Crystal record: CaPd2Sn (Pmmn)

The starting structure is a calculated one from the Alexandria database (agm005601211).

How was it computed?
We optimised the atoms and lattice with plane-wave r2SCAN in our DFT code, keeping the symmetry. We then ran the hybrid HSE06 (our DFT code) on the result. For comparison we relaxed it with PBEsol (our DFT code) and the machine-learned potential PET-MAD-S 1.6.

Computing times, on virtual CPUs of a shared AMD EPYC server
Method | k-points | One run
r2SCAN (our DFT code) | 8×6×7 | 2 min on 1 CPU
r2SCAN (VASP) | 8×6×7 | not given
PBEsol (our DFT code) | 8×6×7 | 75 s on 1 CPU
r2SCAN-L (VASP) | 8×6×7 | not given
r2SCAN+D3(BJ) (our DFT code) | 8×6×7 | 72 s on 1 CPU
HSE06 (our DFT code) | 8×6×7 | 2.4 min on 8 CPUs
PET-MAD-S 1.6 | n/a | under 1 s on 1 CPU
One run is the wall time to compute the 8-atom cell from scratch, at fixed geometry with those k-points, plus any analysis of its bands, orbitals and charges, which differs between methods.

HSE06 tends to make a metal's bands too wide and its moments too large, so a GGA is often nearer to measurement. The density of states is a broadened average over interpolated bands, and can be 20% or more from the value at the Fermi level itself.

Where are the atoms?
{"space_group": "Pmmn (No. 59, origin choice 1)", "abc_angstrom": [4.602, 6.92, 5.359], "angles": [90, 90, 90], "sites": [["Ca", "2a", 0, 0, 0.832], ["Pd", "4e", 0, 0.2051, 0.3504], ["Sn", "2b", 0.5, 0, 0.3152]]}

What is known of its stability?
At 0 K, PET-MAD-S 1.6 finds no imaginary vibration in a supercell of 64 atoms.

What does the calculation predict?
Property | r2SCAN | HSE06 | PBEsol | PET-MAD-S 1.6
Formation energy (eV/atom) | −0.752 | n/a | −0.728 | −0.751
Volume per atom (Å³) | 21.33 | n/a | 20.58 | 21.45
Bulk modulus (GPa) | n/a | n/a | 48 | 46
Density of states at E_F (states/eV per atom) | 0.40 | 0.33 | 0.42 | n/a
Highest phonon at Γ (cm⁻¹) | n/a | n/a | 210 | 204

It has no band gap in r2SCAN. It has none in HSE06 either. Local-orbital LDA in the program SIESTA has no result, as it relaxes the parent to another structure.